Relaxed structures: HfWMo2Te8

In HfWMo2Te8, every Te atom was replaced by S or Se. Each began in the structure of HfWMo2Te8, and the atoms and the lattice relaxed within its symmetry.

HfWMo2S8 (C2), relaxed in rVV10:
{"group": "C2", "cell": {"a": 6.658, "b": 11.469, "c": 6.359, "beta": 105.34}, "sites": [["Hf", "2a", 0, 0.0001, 0], ["Mo", "4c", 0.2473, 0.2499, 0.9996], ["S", "4c", 0.063, 0.6659, 0.2497], ["S", "4c", 0.065, 0.1718, 0.2566], ["S", "4c", 0.1763, 0.414, 0.7444], ["S", "4c", 0.1944, 0.9139, 0.7443], ["W", "2a", 0, 0.4978, 0]]}

HfWMo2Se8 (C2), relaxed in rVV10:
{"group": "C2", "cell": {"a": 6.937, "b": 11.922, "c": 6.708, "beta": 105.16}, "sites": [["Hf", "2a", 0, 0.0019, 0], ["Mo", "4c", 0.2474, 0.249, 0.9994], ["Se", "4c", 0.0639, 0.6666, 0.2538], ["Se", "4c", 0.0669, 0.1709, 0.2637], ["Se", "4c", 0.1772, 0.4142, 0.7404], ["Se", "4c", 0.1915, 0.914, 0.7402], ["W", "2a", 0, 0.4978, 0]]}
